Computed properties of CaNiGa4 (Pmma)

The starting structure is a calculated one from the Alexandria database (agm002203832).

We optimised the atoms and lattice with plane-wave r2SCAN in our DFT code, keeping the symmetry. We then ran BEEF-vdW (VASP) on the result. For comparison we relaxed it with PBEsol (our DFT code) and the machine-learned potential PET-OMat-S.

Computing times, on virtual CPUs of a shared AMD EPYC server
Method | k-points | One run
r2SCAN (our DFT code) | 4×8×5 | 83 s on 1 CPU
r2SCAN (GPAW) | 4×8×5 | not given
PBEsol (our DFT code) | 4×8×5 | 58 s on 1 CPU
BEEF-vdW (VASP) | 4×8×5 | not given
r2SCAN (our DFT code, second run) | 4×8×5 | 49 s on 1 CPU
HSE06 (our DFT code) | 4×8×5 | 56 s on 8 CPUs
PET-OMat-S | n/a | under 1 s on 1 CPU
One run is the wall time to compute the 12-atom cell from scratch, at fixed geometry with those k-points, plus any analysis of its bands, orbitals and charges, which differs between methods.

The properties listed below are for a state with no moment on Ni. BEEF-vdW is a GGA with nonlocal correlation for dispersion forces, fitted with surface chemistry in mind. The density of states is a broadened average over interpolated bands, and can be 20% or more from the value at the Fermi level itself.

The crystal is orthorhombic (Pmma). Its primitive cell in extended XYZ format, in Å:
12
Lattice="7.559 0 0 0 3.9671 0 0 0 6.8854" pbc="T T T"
Ca 1.89 0 2.67
Ca 5.669 0 4.216
Ni 1.89 0 5.598
Ni 5.669 0 1.287
Ga 0 0 0
Ga 3.779 0 0
Ga 1.89 1.984 0.397
Ga 5.669 1.984 6.489
Ga 0.508 1.984 4.792
Ga 7.051 1.984 2.093
Ga 3.271 1.984 4.792
Ga 4.288 1.984 2.093

At 0 K, PBEsol finds no imaginary vibration at the zone centre.

Property | r2SCAN | PBEsol | PET-OMat-S | BEEF-vdW
Formation energy (eV/atom) | −0.420 | −0.438 | −0.403 | n/a
Volume per atom (Å³) | 17.21 | 16.92 | 17.92 | n/a
Bulk modulus (GPa) | n/a | 73 | 62 | n/a
Density of states within 0.4 eV of E_F (states/eV per atom) | 0.30 | 0.33 | n/a | 0.34
Shear modulus (GPa) | n/a | 40 | 33 | n/a
Debye temperature from elasticity (K) | n/a | 329 | 303 | n/a
Highest phonon at Γ (cm⁻¹) | n/a | 322 | 297 | n/a

It has no band gap in r2SCAN, and the states at the Fermi level are mainly Ga p, Ga s and Ni d. It has none in HSE06 either.